Relaxed structures: La2MnAlO6

In La2MnAlO6, every La atom was replaced by Sc, Y, Lu or Bi. Each began in the structure of La2MnAlO6, and the atoms and the lattice relaxed within its symmetry.

La2MnAlO6 (P4/mmm), spin-polarized, unstable to distortion according to a learned potential, relaxed in LDA (VASP):
{"group": "P4/mmm", "cell": {"a": 3.756, "c": 7.532}, "sites": [["Al", "1b", 0, 0, 0.5], ["La", "2h", 0.5, 0.5, 0.2491], ["Mn", "1a", 0, 0, 0], ["O", "2e", 0, 0.5, 0.5], ["O", "2f", 0, 0.5, 0], ["O", "2g", 0, 0, 0.2528]]}

Lu2MnAlO6 (P4/mmm), held on the lattice of La2MnAlO6, spin-polarized, relaxed in LDA (VASP):
{"group": "P4/mmm", "cell": {"a": 3.756, "c": 7.531}, "sites": [["Al", "1b", 0, 0, 0.5], ["Lu", "2h", 0.5, 0.5, 0.2497], ["Mn", "1a", 0, 0, 0], ["O", "2e", 0, 0.5, 0.5], ["O", "2f", 0, 0.5, 0], ["O", "2g", 0, 0, 0.2528]]}
